Relaxed structures: Hf3Mo3C2N4

Biaxial strain was applied to Hf3Mo3C2N4 in the (11-20) plane. Positive strain is tensile. The atoms and the rest of the lattice relaxed, so that the only stress is the imposed one.

Hf3Mo3C2N4 (P3m1), -0.75% biaxial strain in the (11-20) plane, relaxed in LDA (VASP):
{"group": "Cm", "cell": {"a": 5.105, "b": 2.987, "c": 16.82, "beta": 90.0}, "sites": [["C", "2a", 0.1655, 0.5, 0.4207], ["C", "2a", 0.3351, 0, 0.2578], ["Hf", "2a", 0.0006, 0, 0.8294], ["Hf", "2a", 0.4989, 0.5, 0.1679], ["Hf", "2a", 0.4995, 0.5, 0.999], ["Mo", "2a", 0.0003, 0, 0.5], ["Mo", "2a", 0.0004, 0, 0.3361], ["Mo", "2a", 0.4999, 0.5, 0.6627], ["N", "2a", 0.164, 0.5, 0.0825], ["N", "2a", 0.1653, 0.5, 0.7448], ["N", "2a", 0.3352, 0, 0.9154], ["N", "2a", 0.3353, 0, 0.5836]]}

Hf3Mo3C2N4 (P3m1), +0.75% biaxial strain in the (11-20) plane, relaxed in LDA (VASP):
{"group": "Cm", "cell": {"a": 5.182, "b": 2.954, "c": 17.074, "beta": 90.0}, "sites": [["C", "2a", 0.1683, 0.5, 0.7416], ["C", "2a", 0.3322, 0, 0.5789], ["Hf", "2a", 0.0004, 0, 0.1708], ["Hf", "2a", 0.4992, 0.5, 0.832], ["Hf", "2a", 0.4996, 0.5, 0.0011], ["Mo", "2a", 0.0004, 0, 0.5001], ["Mo", "2a", 0.0004, 0, 0.6637], ["Mo", "2a", 0.4998, 0.5, 0.3374], ["N", "2a", 0.1683, 0.5, 0.4164], ["N", "2a", 0.1683, 0.5, 0.0847], ["N", "2a", 0.331, 0, 0.9176], ["N", "2a", 0.332, 0, 0.2557]]}

Hf3Mo3C2N4 (P3m1), +1.5% biaxial strain in the (11-20) plane, relaxed in LDA (VASP):
{"group": "Cm", "cell": {"a": 5.221, "b": 2.938, "c": 17.201, "beta": 90.0}, "sites": [["C", "2a", 0.1701, 0.5, 0.7414], ["C", "2a", 0.3309, 0, 0.5787], ["Hf", "2a", 0.0007, 0, 0.1708], ["Hf", "2a", 0.4984, 0.5, 0.832], ["Hf", "2a", 0.4992, 0.5, 0.0012], ["Mo", "2a", 0.0011, 0, 0.5002], ["Mo", "2a", 0.0012, 0, 0.6636], ["Mo", "2a", 0.4993, 0.5, 0.3375], ["N", "2a", 0.1696, 0.5, 0.4163], ["N", "2a", 0.1699, 0.5, 0.0848], ["N", "2a", 0.3289, 0, 0.9177], ["N", "2a", 0.3307, 0, 0.2558]]}

Hf3Mo3C2N4 (P3m1), +1.5% biaxial strain in the (11-20) plane, other dimensions held, relaxed in LDA (VASP):
{"group": "Cm", "cell": {"a": 5.221, "b": 2.97, "c": 17.201, "beta": 90.0}, "sites": [["C", "2a", 0.1685, 0.5, 0.7415], ["C", "2a", 0.3321, 0, 0.5787], ["Hf", "2a", 0.0005, 0, 0.1709], ["Hf", "2a", 0.499, 0.5, 0.832], ["Hf", "2a", 0.4996, 0.5, 0.0011], ["Mo", "2a", 0.0004, 0, 0.5003], ["Mo", "2a", 0.0006, 0, 0.6638], ["Mo", "2a", 0.4997, 0.5, 0.3376], ["N", "2a", 0.1684, 0.5, 0.4161], ["N", "2a", 0.1685, 0.5, 0.0847], ["N", "2a", 0.3308, 0, 0.9177], ["N", "2a", 0.3319, 0, 0.2556]]}
